Trigonal NaNbS3 from first principles

The starting structure is that of LiNbO3 (R3c), with Li replaced by Na and O replaced by S.

Structure relaxed by PBEsol in the program GPAW. Also run on that structure: G0W0@PBE (VASP). Relaxed separately: the machine-learned potential SevenNet-0+D3(BJ).

Computing times, on virtual CPUs of a shared server
Method | k-points | One run
PBEsol (GPAW) | 5×5×5 | 3.6 min on 2 CPUs
mBJ (VASP) | 5×5×5 | not given
HSE06 (VASP) | 3×3×3 | not given
G0W0@PBE (VASP) | 2×2×2 | not given
SevenNet-0+D3(BJ) | n/a | under 1 s on 1 CPU
One run is the wall time to compute the 10-atom cell from scratch, at fixed geometry with those k-points, plus any analysis of its bands, orbitals and charges, which differs between methods.

A machine-learned potential finds that this structure, once disturbed, distorts and gains at least 26 meV per atom. The G0W0@PBE k-mesh misses a band edge, which was reached by a step of 0.27 eV along the PBEsol bands. The formation energy's elemental references include the S8 molecule. In PBEsol, the conduction edge lies off the points of symmetry and was only roughly located, which at times puts the electron mass 10% or more off.

The crystal is trigonal (R3c). Its primitive cell in extended XYZ format, in Å:
10
Lattice="3.3281 1.9215 5.4637 -3.3281 1.9215 5.4637 0 -3.8429 5.4637" pbc="T T T"
Na 0 0 12.182
Na 0 0 3.987
S -1.342 -1.459 9.78
S -0.592 1.892 9.78
S 1.934 -0.433 9.78
S 0.592 -1.951 7.048
S 1.394 1.488 7.048
S -1.986 0.463 7.048
Nb 0 0 16.308
Nb 0 0 8.113

Na has 6 S at 2.76 to 3.11 Å; Nb has 6 S at 2.30 to 2.59 Å.

Property | Method and value
Band gap (eV) | PBEsol gives 0.74, G0W0@PBE gives 1.36
Formation energy (eV/atom) | PBEsol gives −0.935, SevenNet-0+D3(BJ) gives −0.978
Volume per atom (Å³) | PBEsol gives 20.96, SevenNet-0+D3(BJ) gives 21.63
Harmonic-mean electron mass (m_e) | PBEsol gives 0.389
Harmonic-mean hole mass (m_e) | PBEsol gives 0.81

In PBEsol the gap is indirect; the valence edge is mainly S p; the conduction edge is mainly Nb d. PBE in the program VASP disagrees on the harmonic-mean electron mass, giving 0.523 m_e.

At 0 K, SevenNet-0+D3(BJ) finds it unstable against strain.